Orthorhombic TaW2TiSe8 from first principles

This crystal was derived from TaW2MoSe8 (Pmm2; itself made from WSe2 by substitution) by replacing Mo by Ti.

PBE+D3(BJ): plane-wave DFT (VASP), gave the structure

Computing times, on virtual CPUs of a shared server
Method | k-points | One run
PBE+D3(BJ) (VASP) | 10×3×6 | 3.6 min on 4 CPUs
One run is the wall time to compute the 12-atom cell from scratch, at fixed geometry with those k-points, plus any analysis of its bands, orbitals and charges, which differs between methods.

The density of states is a broadened average over interpolated bands, and can be 20% or more from the value at the Fermi level itself.

Formation energy (eV/atom): PBE+D3(BJ) gives −0.693
Volume per atom (Å³): PBE+D3(BJ) gives 20.48
Density of states within 0.4 eV of E_F (states/eV per atom): PBE+D3(BJ) gives 0.51

It has no band gap in PBE+D3(BJ), and the states at the Fermi level are mainly W d and Se p. The tight-binding model GFN1-xTB has no result, as it failed a test of convergence.

The crystal is orthorhombic (Pmm2). Its primitive cell in extended XYZ format, in Å:
12
Lattice="-3.3422 0 0 0 12.6011 0 0 0 -5.8351" pbc="T T T"
Se -1.671 8.003 -0.949
Se -1.671 1.621 -4.858
Se -1.671 4.598 -0.949
Se -1.671 10.98 -4.858
Se 0 7.959 -3.905
Se 0 1.684 -1.943
Se 0 4.642 -3.905
Se 0 10.917 -1.943
Ti -1.671 0 -1.065
Ta 0 6.301 -1.909
W -1.671 6.301 -4.887
W 0 0 -3.84